Relaxed structures: ZrVGe

Films of ZrVGe with (001) faces were cut to different thicknesses. Each has the bulk's composition, and bare surfaces. The in-plane lattice was held at the bulk's, and all atoms relaxed.

ZrVGe (I4/mmm), relaxed in r2SCAN+rVV10:
{"group": "I4/mmm", "cell": {"a": 3.725, "c": 14.488}, "sites": [["Ge", "4e", 0, 0, 0.3735], ["V", "4c", 0, 0.5, 0], ["Zr", "4e", 0, 0, 0.1764]]}

The (001) surface of ZrVGe (I4/mmm), 7.2 Å film, relaxed in r2SCAN:
6
Lattice="3.735 0 0 0 3.735 0 0 0 18.0911" pbc="T T F"
Zr 1.868 1.868 6.728
Ge 0 0 7.189
V 1.868 0 9.046
V 0 1.868 9.046
Ge 0 0 10.902
Zr 1.868 1.868 11.363

The (001) surface of ZrVGe (I4/mmm), 7.2 Å film, relaxed in PBEsol:
6
Lattice="3.7016 0 0 0 3.7016 0 0 0 18.0911" pbc="T T F"
Zr 1.851 1.851 6.734
Ge 0 0 7.206
V 1.851 0 9.046
V 0 1.851 9.046
Ge 0 0 10.885
Zr 1.851 1.851 11.357

The (001) surface of ZrVGe (I4/mmm), 7.2 Å film, relaxed in r2SCAN+rVV10:
6
Lattice="3.7246 0 0 0 3.7246 0 0 0 18.0911" pbc="T T F"
Zr 1.862 1.862 6.723
Ge 0 0 7.196
V 1.862 0 9.046
V 0 1.862 9.046
Ge 0 0 10.895
Zr 1.862 1.862 11.368

The (001) surface of ZrVGe (I4/mmm), 14.4 Å film, relaxed in r2SCAN:
12
Lattice="3.735 0 0 0 3.735 0 0 0 25.2983" pbc="T T F"
Zr 1.868 1.868 6.715
Ge 0 0 7.201
V 1.868 0 9.035
V 0 1.868 9.035
Ge 0 0 10.874
Zr 1.868 1.868 11.552
Zr 0 0 13.746
Ge 1.868 1.868 14.424
V 1.868 0 16.263
V 0 1.868 16.263
Ge 1.868 1.868 18.097
Zr 0 0 18.583

The (001) surface of ZrVGe (I4/mmm), 14.4 Å film, relaxed in PBEsol:
12
Lattice="3.7016 0 0 0 3.7016 0 0 0 25.2983" pbc="T T F"
Zr 1.851 1.851 6.741
Ge 0 0 7.242
V 1.851 0 9.062
V 0 1.851 9.062
Ge 0 0 10.888
Zr 1.851 1.851 11.567
Zr 0 0 13.731
Ge 1.851 1.851 14.41
V 1.851 0 16.236
V 0 1.851 16.236
Ge 1.851 1.851 18.057
Zr 0 0 18.557

The (001) surface of ZrVGe (I4/mmm), 14.4 Å film, relaxed in r2SCAN+rVV10:
12
Lattice="3.7246 0 0 0 3.7246 0 0 0 25.2983" pbc="T T F"
Zr 1.862 1.862 6.716
Ge 0 0 7.214
V 1.862 0 9.043
V 0 1.862 9.043
Ge 0 0 10.878
Zr 1.862 1.862 11.558
Zr 0 0 13.741
Ge 1.862 1.862 14.42
V 1.862 0 16.256
V 0 1.862 16.256
Ge 1.862 1.862 18.084
Zr 0 0 18.582

The (001) surface of ZrVGe (I4/mmm), 21.6 Å film, relaxed in r2SCAN:
18
Lattice="3.735 0 0 0 3.735 0 0 0 32.5055" pbc="T T F"
Zr 1.868 1.868 6.688
Ge 0 0 7.177
V 1.868 0 9.008
V 0 1.868 9.008
Ge 0 0 10.846
Zr 1.868 1.868 11.535
Zr 0 0 13.707
Ge 1.868 1.868 14.415
V 1.868 0 16.253
V 0 1.868 16.253
Ge 1.868 1.868 18.091
Zr 0 0 18.798
Zr 1.868 1.868 20.971
Ge 0 0 21.659
V 1.868 0 23.497
V 0 1.868 23.497
Ge 0 0 25.328
Zr 1.868 1.868 25.817

The (001) surface of ZrVGe (I4/mmm), 21.6 Å film, relaxed in PBEsol:
18
Lattice="3.7016 0 0 0 3.7016 0 0 0 32.5055" pbc="T T F"
Zr 1.851 1.851 6.741
Ge 0 0 7.244
V 1.851 0 9.061
V 0 1.851 9.061
Ge 0 0 10.888
Zr 1.851 1.851 11.579
Zr 0 0 13.722
Ge 1.851 1.851 14.425
V 1.851 0 16.253
V 0 1.851 16.253
Ge 1.851 1.851 18.081
Zr 0 0 18.784
Zr 1.851 1.851 20.927
Ge 0 0 21.617
V 1.851 0 23.444
V 0 1.851 23.444
Ge 0 0 25.262
Zr 1.851 1.851 25.765

The (001) surface of ZrVGe (I4/mmm), 21.6 Å film, relaxed in r2SCAN+rVV10:
18
Lattice="3.7246 0 0 0 3.7246 0 0 0 32.5055" pbc="T T F"
Zr 1.862 1.862 6.697
Ge 0 0 7.198
V 1.862 0 9.024
V 0 1.862 9.024
Ge 0 0 10.858
Zr 1.862 1.862 11.549
Zr 0 0 13.71
Ge 1.862 1.862 14.418
V 1.862 0 16.253
V 0 1.862 16.253
Ge 1.862 1.862 18.087
Zr 0 0 18.795
Zr 1.862 1.862 20.957
Ge 0 0 21.647
V 1.862 0 23.482
V 0 1.862 23.482
Ge 0 0 25.308
Zr 1.862 1.862 25.809
